Relaxed structures: FeZnSSe

Biaxial strain was applied to FeZnSSe in the (001) plane. Positive strain is tensile. Indices refer to the conventional cell of the ordered crystal (Cm). The atoms and the rest of the lattice relaxed, so that the only stress is the imposed one.

FeZnSSe (Cm), +0.8% biaxial strain in the (001) plane, spin-polarized, relaxed in PBE (VASP):
{"group": "Cm", "cell": {"a": 6.763, "b": 3.958, "c": 6.706, "beta": 108.83}, "sites": [["Fe", "2a", 0.4876, 0, 0.4805], ["S", "2a", 0.1269, 0, 0.3871], ["Se", "2a", 0.127, 0.5, 0.8683], ["Zn", "2a", 0.0084, 0, 0.014]]}

FeZnSSe (Cm), +1.6% biaxial strain in the (001) plane, spin-polarized, relaxed in PBE (VASP):
{"group": "Cm", "cell": {"a": 6.817, "b": 3.989, "c": 6.679, "beta": 109.05}, "sites": [["Fe", "2a", 0.0126, 0.5, 0.5207], ["S", "2a", 0.3726, 0.5, 0.6117], ["Se", "2a", 0.3727, 0, 0.1305], ["Zn", "2a", 0.4921, 0.5, 0.9872]]}

FeZnSSe (Cm), +2.4% biaxial strain in the (001) plane, spin-polarized, relaxed in PBE (VASP):
{"group": "Cm", "cell": {"a": 6.871, "b": 4.02, "c": 6.654, "beta": 109.28}, "sites": [["Fe", "2a", 0.4873, 0, 0.4782], ["S", "2a", 0.1278, 0, 0.3893], ["Se", "2a", 0.1275, 0.5, 0.8707], ["Zn", "2a", 0.0073, 0, 0.0117]]}

FeZnSSe (Cm), +2.4% biaxial strain in the (001) plane, other dimensions held, spin-polarized, relaxed in PBE (VASP):
{"group": "Cm", "cell": {"a": 6.871, "b": 4.02, "c": 6.752, "beta": 109.04}, "sites": [["Fe", "2a", 0.488, 0, 0.4807], ["S", "2a", 0.1271, 0, 0.3869], ["Se", "2a", 0.1273, 0.5, 0.8699], ["Zn", "2a", 0.0076, 0, 0.0125]]}
